Relaxed structures: LiAg2Sn

Films of LiAg2Sn with (110) faces were cut to different thicknesses. Each has the bulk's composition, and bare surfaces. The in-plane lattice was held at the bulk's, and all atoms relaxed.

The (110) surface of LiAg2Sn (Fm-3m), 4.6 Å film, relaxed in PBEsol (VASP):
8
Lattice="4.6302 0 0 0 6.5481 0 0 0 15.3157" pbc="T T F"
Li 2.315 3.274 6.212
Sn 2.315 0 6.326
Ag 0 1.521 6.8
Ag 0 5.027 6.8
Ag 2.315 1.753 8.515
Ag 2.315 4.795 8.515
Sn 0 3.274 8.99
Li 0 0 9.103

The (110) surface of LiAg2Sn (Fm-3m), 6.9 Å film, relaxed in PBEsol (VASP):
12
Lattice="4.6302 0 0 0 6.5481 0 0 0 17.6314" pbc="T T F"
Sn 2.315 0 6.306
Ag 0 1.518 6.626
Li 2.315 3.274 6.579
Ag 0 5.031 6.626
Li 0 0 8.816
Ag 2.315 1.505 8.816
Sn 0 3.274 8.816
Ag 2.315 5.043 8.816
Ag 0 1.518 11.006
Ag 0 5.031 11.006
Li 2.315 3.274 11.052
Sn 2.315 0 11.326

The (110) surface of LiAg2Sn (Fm-3m), 9.3 Å film, relaxed in PBEsol (VASP):
16
Lattice="4.6302 0 0 0 6.5481 0 0 0 19.9471" pbc="T T F"
Sn 2.315 0 6.122
Li 2.315 3.274 6.483
Ag 0 1.437 6.799
Ag 0 5.111 6.799
Ag 2.315 1.483 8.62
Ag 2.315 5.066 8.62
Sn 0 3.274 8.85
Li 0 0 9.149
Li 2.315 3.274 10.798
Sn 2.315 0 11.097
Ag 0 1.791 11.327
Ag 0 4.757 11.327
Ag 2.315 1.837 13.149
Ag 2.315 4.711 13.149
Li 0 0 13.464
Sn 0 3.274 13.825
